Relaxed structures: LaF3

In LaF3, one La atom in 12 was replaced by Sr or Zr. All runs used one cell of 48 atoms, in which the atoms and the lattice relaxed.

LaF3 (P63/m), relaxed in r2SCAN:
{"group": "P6_3/m", "cell": {"a": 6.261, "c": 3.886}, "sites": [["F", "6h", 0.0867, 0.4127, 0.75], ["La", "2c", "1/3", "2/3", 0.25]]}

LaF3 (P63/m), relaxed in r2SCAN+D3(BJ):
{"group": "P6_3/m", "cell": {"a": 6.225, "c": 3.88}, "sites": [["F", "6h", 0.087, 0.6765, 0.25], ["La", "2d", "1/3", "2/3", 0.75]]}

LaF3 (P63/m), relaxed in HSE06:
{"group": "P6_3/m", "cell": {"a": 6.289, "c": 3.884}, "sites": [["F", "6h", 0.0859, 0.6702, 0.25], ["La", "2d", "1/3", "2/3", 0.75]]}

Sr substituting for La in LaF3 (P63/m), 1 in 12, relaxed in r2SCAN:
{"group": "R3", "cell": {"a": 10.854, "c": 23.329}, "sites": [["F", "9b", 0.0728, 0.5792, 0.875], ["F", "9b", 0.0779, 0.5779, 0.0423], ["F", "9b", 0.078, 0.5781, 0.7081], ["F", "9b", 0.079, 0.5769, 0.2084], ["F", "9b", 0.0801, 0.5799, 0.3746], ["F", "9b", 0.0806, 0.5793, 0.5417], ["F", "9b", 0.1662, 0.0792, 0.6249], ["F", "9b", 0.1663, 0.0802, 0.7917], ["F", "9b", 0.1664, 0.0798, 0.4583], ["F", "9b", 0.1666, 0.0807, 0.9584], ["F", "9b", 0.169, 0.0811, 0.2939], ["F", "9b", 0.1692, 0.0809, 0.1226], ["La", "3a", 0, 0, 0.0424], ["La", "3a", 0, 0, 0.3743], ["La", "3a", 0, 0, 0.5415], ["La", "3a", 0, 0, 0.7083], ["La", "3a", 0, 0, 0.8752], ["La", "9b", 0.0003, 0.6685, 0.2914], ["La", "9b", 0.0016, 0.6667, 0.7919], ["Sr", "3a", 0, 0, 0.2083]]}

Sr substituting for La in LaF3 (P63/m), 1 in 12, relaxed in PBEsol:
{"group": "R3", "cell": {"a": 10.801, "c": 23.103}, "sites": [["F", "9b", 0.0731, 0.5797, 0.5417], ["F", "9b", 0.0782, 0.578, 0.709], ["F", "9b", 0.0783, 0.5783, 0.3748], ["F", "9b", 0.0795, 0.577, 0.875], ["F", "9b", 0.0806, 0.5802, 0.0412], ["F", "9b", 0.0811, 0.5796, 0.2083], ["F", "9b", 0.1663, 0.0794, 0.2916], ["F", "9b", 0.1664, 0.0805, 0.4584], ["F", "9b", 0.1664, 0.08, 0.125], ["F", "9b", 0.1667, 0.081, 0.6251], ["F", "9b", 0.1693, 0.0819, 0.9607], ["F", "9b", 0.1696, 0.0818, 0.7892], ["La", "3a", 0, 0, 0.0408], ["La", "3a", 0, 0, 0.2081], ["La", "3a", 0, 0, 0.375], ["La", "3a", 0, 0, 0.5419], ["La", "3a", 0, 0, 0.7092], ["La", "9b", 0.0001, 0.6682, 0.7919], ["La", "9b", 0.0003, 0.6685, 0.9581], ["Sr", "3a", 0, 0, 0.875]]}

Sr substituting for La in LaF3 (P63/m), 1 in 12, relaxed in r2SCAN+D3(BJ):
{"group": "R3", "cell": {"a": 10.787, "c": 23.298}, "sites": [["F", "9b", 0.0722, 0.5775, 0.875], ["F", "9b", 0.077, 0.5765, 0.0423], ["F", "9b", 0.0772, 0.5765, 0.7082], ["F", "9b", 0.0779, 0.5755, 0.2083], ["F", "9b", 0.079, 0.5783, 0.3745], ["F", "9b", 0.0796, 0.5774, 0.5417], ["F", "9b", 0.1669, 0.0782, 0.6249], ["F", "9b", 0.167, 0.0795, 0.7917], ["F", "9b", 0.167, 0.0787, 0.4583], ["F", "9b", 0.1673, 0.0798, 0.9584], ["F", "9b", 0.1695, 0.0797, 0.2939], ["F", "9b", 0.1697, 0.0796, 0.1227], ["La", "3a", 0, 0, 0.0424], ["La", "3a", 0, 0, 0.3743], ["La", "3a", 0, 0, 0.5415], ["La", "3a", 0, 0, 0.7083], ["La", "3a", 0, 0, 0.8752], ["La", "9b", 0.0002, 0.6687, 0.2914], ["La", "9b", 0.0019, 0.6667, 0.792], ["Sr", "3a", 0, 0, 0.2083]]}

Zr substituting for La in LaF3 (P63/m), 1 in 12, spin-polarized, relaxed in r2SCAN:
{"group": "R3", "cell": {"a": 10.816, "c": 22.968}, "sites": [["F", "9b", 0.077, 0.578, 0.0418], ["F", "9b", 0.0791, 0.5819, 0.8747], ["F", "9b", 0.0801, 0.5781, 0.2086], ["F", "9b", 0.0803, 0.5769, 0.3768], ["F", "9b", 0.0821, 0.5815, 0.7064], ["F", "9b", 0.0867, 0.8451, 0.875], ["F", "9b", 0.1652, 0.0742, 0.7996], ["F", "9b", 0.1655, 0.0738, 0.9505], ["F", "9b", 0.1669, 0.0805, 0.6268], ["F", "9b", 0.1672, 0.0791, 0.1236], ["F", "9b", 0.168, 0.0799, 0.2912], ["F", "9b", 0.1681, 0.0806, 0.4583], ["La", "3a", 0, 0, 0.0376], ["La", "3a", 0, 0, 0.2072], ["La", "3a", 0, 0, 0.3749], ["La", "3a", 0, 0, 0.5427], ["La", "3a", 0, 0, 0.7125], ["La", "9b", 0.0035, 0.6669, 0.4591], ["La", "9b", 0.0036, 0.6682, 0.6243], ["Zr", "3a", 0, 0, 0.8751]]}

Zr substituting for La in LaF3 (P63/m), 1 in 12, spin-polarized, relaxed in PBEsol:
{"group": "R3", "cell": {"a": 10.747, "c": 22.812}, "sites": [["F", "9b", 0.0761, 0.5773, 0.0419], ["F", "9b", 0.0789, 0.5765, 0.2085], ["F", "9b", 0.0794, 0.5839, 0.8748], ["F", "9b", 0.0807, 0.5765, 0.3767], ["F", "9b", 0.0831, 0.5823, 0.7064], ["F", "9b", 0.0857, 0.8522, 0.8751], ["F", "9b", 0.16, 0.07, 0.8014], ["F", "9b", 0.1601, 0.0697, 0.9487], ["F", "9b", 0.1674, 0.0808, 0.6264], ["F", "9b", 0.1682, 0.0793, 0.1241], ["F", "9b", 0.1687, 0.081, 0.4581], ["F", "9b", 0.1691, 0.0802, 0.2913], ["La", "3a", 0, 0, 0.0392], ["La", "3a", 0, 0, 0.2076], ["La", "3a", 0, 0, 0.3749], ["La", "3a", 0, 0, 0.5422], ["La", "3a", 0, 0, 0.711], ["La", "9b", 0.0041, 0.6683, 0.6243], ["La", "9b", 0.0043, 0.6674, 0.459], ["Zr", "3a", 0, 0, 0.8751]]}

Zr substituting for La in LaF3 (P63/m), 1 in 12, spin-polarized, relaxed in r2SCAN+D3(BJ):
{"group": "R3", "cell": {"a": 10.753, "c": 22.938}, "sites": [["F", "9b", 0.076, 0.5763, 0.3751], ["F", "9b", 0.0782, 0.5805, 0.2081], ["F", "9b", 0.0792, 0.5751, 0.71], ["F", "9b", 0.0793, 0.5765, 0.5419], ["F", "9b", 0.081, 0.5798, 0.0399], ["F", "9b", 0.0875, 0.8458, 0.2084], ["F", "9b", 0.1656, 0.0733, 0.1328], ["F", "9b", 0.1658, 0.0728, 0.2839], ["F", "9b", 0.1675, 0.0796, 0.9601], ["F", "9b", 0.1679, 0.0782, 0.457], ["F", "9b", 0.1688, 0.079, 0.6245], ["F", "9b", 0.1688, 0.0797, 0.7915], ["La", "3a", 0, 0, 0.0456], ["La", "3a", 0, 0, 0.3712], ["La", "3a", 0, 0, 0.5405], ["La", "3a", 0, 0, 0.7082], ["La", "3a", 0, 0, 0.876], ["La", "9b", 0.0035, 0.667, 0.7923], ["La", "9b", 0.0037, 0.6683, 0.9577], ["Zr", "3a", 0, 0, 0.2085]]}

Zr substituting for La in LaF3 (P63/m), 1 in 12, spin-polarized, relaxed in HSE06:
{"group": "R3", "cell": {"a": 10.86, "c": 22.98}, "sites": [["F", "9b", 0.0785, 0.5804, 0.0418], ["F", "9b", 0.0804, 0.5836, 0.8747], ["F", "9b", 0.0813, 0.5803, 0.2086], ["F", "9b", 0.0822, 0.5795, 0.3769], ["F", "9b", 0.0826, 0.8333, 0.0396], ["F", "9b", 0.0858, 0.8424, 0.875], ["F", "9b", 0.1641, 0.0757, 0.7988], ["F", "9b", 0.1644, 0.0753, 0.9512], ["F", "9b", 0.1661, 0.082, 0.6267], ["F", "9b", 0.1664, 0.0805, 0.1237], ["F", "9b", 0.1671, 0.081, 0.2913], ["F", "9b", 0.1674, 0.082, 0.4583], ["La", "3a", 0, 0, 0.0381], ["La", "3a", 0, 0, 0.2073], ["La", "3a", 0, 0, 0.375], ["La", "3a", 0, 0, 0.5426], ["La", "3a", 0, 0, 0.712], ["La", "9b", 0.0034, 0.6677, 0.6242], ["La", "9b", 0.0036, 0.6668, 0.4591], ["Zr", "3a", 0, 0, 0.8752]]}
